Relaxed structures: In2Te5

In In2Te5, a fraction x of the In atoms was replaced by Tl. Every composition used one cell of 7 atoms with 2 of these sites, and the atoms and the lattice relaxed.

In2Te5 (I4/m), relaxed in PBEsol (GPAW):
{"group": "I4/m", "cell": {"a": 7.96, "c": 7.271}, "sites": [["In", "4d", 0, 0.5, 0.25], ["Te", "2a", 0, 0, 0], ["Te", "8h", 0.1805, 0.2979, 0.5]]}
